Relaxed structures: Ba3Zr2O7

One point defect at a time was put into Ba3Zr2O7: Ba vacancy (9-fold site); H interstitial. The perfect cell has 24 atoms. Its lattice was held, and the atoms relaxed.

A neutral Ba vacancy (9-fold site) in Ba3Zr2O7 (I4/mmm), 24-atom cell, spin-polarized, relaxed in PBEsol (VASP):
23
Lattice="4.1808 -4.1808 0 4.1808 4.1808 0 -2.0904 2.0904 10.8258" pbc="T T T"
Ba 0 0 0.039
O 2.09 2.09 0.008
Ba 4.181 0 0.132
O 4.181 -2.153 1.985
O 2.028 0 1.985
O 6.334 0 1.985
O 4.18 2.153 1.985
Zr 2.09 -2.09 2.197
Zr 2.09 2.09 2.218
Ba 0 0 4.032
O 2.09 -2.09 4.19
O 2.09 2.09 4.196
O 0 0 6.626
Ba 2.09 -2.09 6.737
O 4.181 0 6.734
Ba 2.09 2.09 6.743
Zr 0 0 8.722
O 2.086 0 8.744
O 0 2.086 8.744
O 4.181 2.094 8.744
O 2.094 4.181 8.744
Zr 4.181 0 8.751
O 0 0 10.818

A neutral H interstitial in Ba3Zr2O7 (I4/mmm), 24-atom cell, spin-polarized, relaxed in PBEsol (VASP):
25
Lattice="4.1808 -4.1808 0 4.1808 4.1808 0 -2.0904 2.0904 10.8258" pbc="T T T"
O 2.234 -1.897 0.049
Ba 0.079 0.045 0.043
O 2.113 2.008 0.002
Ba 4.277 0.043 0.078
O 6.358 0.037 1.997
O 4.271 2.128 1.988
Zr 2.178 2.111 2.133
Zr 2.172 -2.057 2.19
O 4.264 -2.072 2.159
O 2.183 0.03 2.198
Ba 0.054 -0.024 3.902
Ba 4.287 0.028 4.089
O 6.228 2.057 4.231
O 2.301 2.229 4.2
H 0.08 0.864 6.307
O 4.255 4.074 6.601
O 4.272 0.276 6.662
Ba 2.267 2.194 6.845
Ba 2.075 -1.998 6.855
O 0.077 2.129 8.555
Zr 4.259 0.05 8.729
O 2.158 0.071 8.702
O 2.186 4.246 8.766
Zr 0.089 0.074 8.89
O 4.267 2.169 8.886
